Computed properties of Zn6SeS2Te3 (P31m)

Zn6SeS2Te3 was built from Zn2SeTe (P3m1; itself made from ZnTe by substitution) by replacing 66.7% of the Se by S in an ordered pattern.

The geometry is from PBE (our DFT code, 420 eV cutoff) under symmetry constraints. Single-point runs followed with r2SCAN+D4 (VASP). Values from the machine-learned potential PET-MAD-S 1.6 follow a separate relaxation.

Computing times, on virtual CPUs of a shared Intel Xeon (Granite Rapids) server
Method | k-points | One run
PBE (our DFT code) | 4×4×4 | 1.7 min on 1 CPU
r2SCAN+D4 (VASP) | 4×4×4 | not given
PET-MAD-S 1.6 | n/a | under 1 s on 1 CPU
One run is the wall time to compute the 12-atom cell from scratch, at fixed geometry with those k-points, plus any analysis of its bands, orbitals and charges, which differs between methods.

Spin-orbit coupling is left out of the properties listed below, though the crystal holds Te. The formation energy's elemental references include the S8 molecule.

{"space_group": "P31m (No. 157)", "abc_angstrom": [7.177, 7.177, 6.804], "angles": [90, 90, 120], "sites": [["Zn", "3c", 0, 0.6547, 0.9786], ["Zn", "2b", 0.3333, 0.6667, 0.5298], ["Zn", "1a", 0, 0, 0.5125], ["S", "2b", 0.3333, 0.6667, 0.8761], ["Se", "1a", 0, 0, 0.8758], ["Te", "3c", 0, 0.6627, 0.3714]]}

At 0 K, PBE finds no imaginary vibration at the zone centre.

Band gap (eV): PBE gives 0.32, r2SCAN+D4 gives 0.77
Formation energy (eV/atom): PBE gives −0.561, PET-MAD-S 1.6 gives −0.716
Volume per atom (Å³): PBE gives 25.29, PET-MAD-S 1.6 gives 24.50
Bulk modulus (GPa): PBE gives 51, PET-MAD-S 1.6 gives 56
Harmonic-mean electron mass (m_e): PBE gives 0.102

In PBE the gap is direct in this ordered cell; the valence edge is mainly Te p; the conduction edge is mainly Zn s. The force field Stillinger-Weber disagrees on the bulk modulus, giving 89 GPa.